WNiIrRh (I-4m2)

This crystal was built from WFeIrRh (I-4m2) by replacing Fe by Ni.

How was it computed?
The geometry is from r2SCAN (our DFT code, 500 eV cutoff) under symmetry constraints. Values from PBEsol (our DFT code) and the machine-learned potential PET-OMat-S follow a separate relaxation.

Computing times, on virtual CPUs of a shared AMD EPYC server
Method | k-points | One run
r2SCAN (our DFT code) | 12×12×12 | 57 s on 1 CPU
PBEsol (our DFT code) | 12×12×12 | 41 s on 1 CPU
r2SCAN (our DFT code, second run) | 12×12×12 | 33 s on 1 CPU
RPA@PBEsol (VASP) | n/a | not given
PET-OMat-S | n/a | under 1 s on 1 CPU
PBEsol+DMFT (w2dynamics) | 16×16×16 | not given
One run is the wall time to compute the 4-atom cell from scratch, at fixed geometry with those k-points, plus any analysis of its bands, orbitals and charges, which differs between methods. The RPA's time for a cell covers about twenty starts of its program, on the primitive cell and several k-meshes, which count as one run. DMFT's k-points and times are for primitive cells, which can have fewer atoms, and one run covers its bands and all the iterations of its loop.

The properties listed below are for a state with no moment on Ni. The Fermi velocity is from interpolated bands, which at times puts it 10 to 20% too low. The density of states is a broadened average over interpolated bands, and can be 20% or more from the value at the Fermi level itself.

Where are the atoms?
data_WNiIrRh
_symmetry_space_group_name_H-M 'I-4m2'
_symmetry_Int_Tables_number 119
_cell_length_a 3.841
_cell_length_b 3.841
_cell_length_c 7.342
_cell_angle_alpha 90
_cell_angle_beta 90
_cell_angle_gamma 90
loop_
_atom_site_label
_atom_site_fract_x
_atom_site_fract_y
_atom_site_fract_z
Ni1 0 0 0.5
Rh1 0.5 0 0.25
W1 0 0 0
Ir1 0 0.5 0.25

What is known of its stability?
At 0 K, r2SCAN finds no imaginary vibration at the zone centre. The RPA's numerical error is about 5 meV per atom in a crystal with a clear gap and 15 in one without (40 in a magnetic metal), or at times three times that, so it doesn't resolve smaller differences. Its formation energies count from magnetic elements whose own energies can be 0.1 to 0.2 eV per atom off. In RPA@PBEsol (VASP), at the r2SCAN geometry and so with some strain energy, this crystal's formation energy from the elements is −0.221 eV/atom.

What does the calculation predict?
Formation energy (eV/atom): r2SCAN gives −0.225, PBEsol gives −0.237, PET-OMat-S gives −0.248
Volume per atom (Å³): r2SCAN gives 13.54, PBEsol gives 13.39, PET-OMat-S gives 13.84
Bulk modulus (GPa): PBEsol gives 323, PET-OMat-S gives 288
Density of states at E_F (states/eV per atom): r2SCAN gives 0.86, PBEsol gives 0.90
Shear modulus (GPa): PBEsol gives 149, PET-OMat-S gives 136
Debye temperature from elasticity (K): PBEsol gives 419, PET-OMat-S gives 402
Highest phonon at Γ (cm⁻¹): r2SCAN gives 232, PBEsol gives 231, PET-OMat-S gives 220
Mean Fermi velocity (10⁵ m/s): r2SCAN gives 3.4, PBEsol gives 3.3

It has no band gap in r2SCAN. Dynamical mean-field theory (PBEsol+DMFT in w2dynamics; U = 8.5 eV and J = 0.93 eV on Ni d; U = 4.5 eV and J = 0.67 eV on Rh d) describes the paramagnet at 600 K. Such results depend on U and J. The paramagnet is a Fermi liquid. It has a mass enhancement of 1.3 and no large unscreened d moment.